Relaxed structures: As2Te3

In As2Te3, one As atom in 12 (6-fold site) was replaced by Be, V or W. All runs used one cell of 30 atoms, in which the atoms and the lattice relaxed.

Be substituting for As (6-fold site) in As2Te3 (C2/m), 1 in 12, relaxed in r2SCAN+rVV10:
30
Lattice="7.3667 -5.8965 0.0981 -7.3862 -5.9226 0.0096 0.8378 0.0906 -10.0034" pbc="T T T"
Te -1.256 -4.057 -9.959
Te -1.145 -7.775 -9.557
Te 6.242 -5.863 -9.614
As -3.697 -3.912 -8.677
As -3.699 -7.835 -8.505
As 3.715 -5.856 -8.517
Te 1.076 -1.932 -7.184
Te 1.101 -5.836 -7.064
Te 1.092 -9.762 -7.028
Te -2.776 -5.848 -6.661
Te 4.675 -7.791 -6.618
Te 4.59 -3.83 -6.568
As -5.239 -5.848 -5.67
As 2.135 -3.874 -5.582
As 2.293 -7.843 -5.484
As -1.302 -3.932 -4.382
As 6.047 -5.836 -4.302
As -1.213 -7.81 -4.215
Te -3.811 -3.913 -3.524
Te 3.573 -5.776 -3.371
Te -3.565 -7.528 -3.044
Te -0.079 -5.798 -2.87
Te -0.296 -1.936 -2.865
Te -0.212 -9.826 -2.723
As 4.395 -7.901 -1.376
As 4.457 -3.886 -1.315
Be -3.125 -6.186 -0.974
Te 1.855 -7.882 -0.29
Te -5.499 -5.984 -0.313
Te 1.914 -3.926 -0.33

Be substituting for As (6-fold site) in As2Te3 (C2/m), 1 in 12, relaxed in rVV10:
30
Lattice="7.2639 -6.0743 -0.0444 -7.3168 -6.1405 0.1689 1.0341 0.1079 -10.2102" pbc="T T T"
Te -1.003 -4.233 -10.134
Te 6.408 -6.025 -9.89
Te -0.917 -8.002 -9.696
As -3.487 -4.054 -8.773
As 3.837 -6.045 -8.739
As -3.51 -8.094 -8.577
Te 1.138 -1.978 -7.387
Te 1.134 -10.073 -7.254
Te 1.152 -5.991 -7.251
Te 4.801 -8.044 -6.791
Te -2.571 -6.041 -6.682
Te 4.741 -3.935 -6.738
As -5.108 -6.041 -5.695
As 2.223 -3.988 -5.738
As 2.348 -8.108 -5.646
As 6.079 -6.017 -4.498
As -1.187 -4.054 -4.409
As -1.144 -8.064 -4.257
Te 3.531 -5.963 -3.537
Te -3.766 -4.036 -3.523
Te -3.536 -7.76 -3.035
Te 0.022 -5.999 -2.866
Te -0.176 -1.998 -2.847
Te -0.116 -10.141 -2.735
As 4.362 -8.172 -1.472
As 4.418 -4.008 -1.406
Be -3.101 -6.416 -0.919
Te 1.832 -4.055 -0.375
Te 1.765 -8.13 -0.327
Te -5.477 -6.197 -0.235

V substituting for As (6-fold site) in As2Te3 (C2/m), 1 in 12, spin-polarized, relaxed in r2SCAN+rVV10:
30
Lattice="7.2957 -6.0147 0.014 -7.2957 -6.0147 -0.014 0.8702 0 -9.94" pbc="T T T"
Te -1.056 -7.958 -9.677
Te -1.056 -4.072 -9.677
Te 6.274 -6.015 -9.592
As -3.552 -7.99 -8.551
As -3.552 -4.039 -8.551
As 3.751 -6.015 -8.545
Te 1.094 -10.033 -7.085
Te 1.089 -6.015 -7.112
Te 1.094 -1.996 -7.085
Te -2.666 -6.015 -6.587
Te 4.622 -8.021 -6.531
Te 4.622 -4.009 -6.531
As 2.155 -8.007 -5.601
As -5.115 -6.015 -5.603
As 2.155 -4.023 -5.601
As -1.294 -8.063 -4.401
As 5.912 -6.015 -4.377
As -1.294 -3.966 -4.401
Te -3.681 -7.958 -3.271
Te 3.51 -6.015 -3.29
Te -3.681 -4.072 -3.271
Te -0.25 -10.046 -2.859
Te -0.25 -1.984 -2.859
Te -0.345 -6.015 -2.821
V -2.817 -6.015 -1.508
As 4.458 -8.015 -1.386
As 4.458 -4.015 -1.386
Te 1.903 -8.025 -0.311
Te -5.335 -6.015 -0.319
Te 1.903 -4.004 -0.311

V substituting for As (6-fold site) in As2Te3 (C2/m), 1 in 12, spin-polarized, relaxed in rVV10:
30
Lattice="7.2361 -6.1821 -0.1033 -7.2361 -6.1821 0.1033 1.0232 0 -10.1468" pbc="T T T"
Te -0.848 -8.163 -9.855
Te 6.431 -6.182 -9.85
Te -0.848 -4.202 -9.855
As 3.842 -6.182 -8.803
As -3.393 -8.227 -8.66
As -3.393 -4.138 -8.66
Te 1.14 -10.307 -7.283
Te 1.114 -6.182 -7.29
Te 1.14 -2.057 -7.283
Te 4.73 -8.246 -6.708
Te 4.73 -4.119 -6.708
Te -2.504 -6.182 -6.639
As 2.193 -8.228 -5.745
As 2.193 -4.137 -5.745
As -5.017 -6.182 -5.63
As 5.965 -6.182 -4.546
As -1.187 -8.289 -4.44
As -1.187 -4.075 -4.44
Te 3.486 -6.182 -3.462
Te -3.635 -8.163 -3.295
Te -3.635 -4.201 -3.295
Te -0.133 -10.329 -2.86
Te -0.133 -2.036 -2.86
Te -0.273 -6.182 -2.787
As 4.462 -8.241 -1.49
V -2.766 -6.182 -1.466
As 4.462 -4.123 -1.49
Te 1.845 -8.249 -0.38
Te 1.845 -4.115 -0.38
Te -5.279 -6.182 -0.295

W substituting for As (6-fold site) in As2Te3 (C2/m), 1 in 12, spin-polarized, relaxed in r2SCAN+rVV10:
30
Lattice="7.2619 -6.0459 -0.0081 -7.2619 -6.0459 0.0081 0.8961 0 -9.9535" pbc="T T T"
Te -1.031 -8.008 -9.686
Te -1.031 -4.084 -9.686
Te 6.286 -6.046 -9.608
As 3.739 -6.046 -8.594
As -3.529 -8.056 -8.506
As -3.529 -4.036 -8.506
Te 1.116 -10.084 -7.084
Te 1.098 -6.046 -7.138
Te 1.116 -2.008 -7.084
Te -2.628 -6.046 -6.591
Te 4.629 -8.062 -6.549
Te 4.629 -4.03 -6.549
As 2.153 -8.036 -5.624
As -5.06 -6.046 -5.566
As 2.153 -4.056 -5.624
As -1.266 -8.148 -4.434
As 5.912 -6.046 -4.384
As -1.266 -3.944 -4.434
Te -3.646 -8.004 -3.277
Te 3.494 -6.046 -3.33
Te -3.646 -4.088 -3.277
Te -0.229 -10.103 -2.856
Te -0.229 -1.989 -2.856
Te -0.363 -6.046 -2.839
W -2.793 -6.046 -1.493
As 4.442 -8.028 -1.399
As 4.442 -4.064 -1.399
Te 1.884 -8.054 -0.318
Te -5.288 -6.046 -0.294
Te 1.884 -4.038 -0.318

W substituting for As (6-fold site) in As2Te3 (C2/m), 1 in 12, spin-polarized, relaxed in rVV10:
30
Lattice="7.2124 -6.222 -0.1276 -7.2124 -6.222 0.1276 1.0535 0 -10.1608" pbc="T T T"
Te -0.831 -8.214 -9.856
Te 6.445 -6.222 -9.88
Te -0.831 -4.23 -9.856
As 3.839 -6.222 -8.832
As -3.387 -8.295 -8.626
As -3.387 -4.149 -8.626
Te 1.153 -10.378 -7.293
Te 1.133 -6.222 -7.338
Te 1.153 -2.066 -7.293
Te 4.733 -8.303 -6.727
Te 4.733 -4.141 -6.727
Te -2.477 -6.222 -6.639
As 2.186 -8.273 -5.786
As 2.186 -4.171 -5.786
As -4.977 -6.222 -5.611
As -1.13 -8.376 -4.464
As 5.984 -6.222 -4.544
As -1.13 -4.068 -4.464
Te 3.496 -6.222 -3.477
Te -3.582 -8.214 -3.291
Te -3.582 -4.23 -3.291
Te -0.106 -10.402 -2.853
Te -0.106 -2.042 -2.853
Te -0.263 -6.222 -2.809
As 4.448 -8.262 -1.498
W -2.743 -6.222 -1.468
As 4.448 -4.182 -1.498
Te 1.829 -8.289 -0.381
Te 1.829 -4.155 -0.381
Te -5.264 -6.222 -0.265
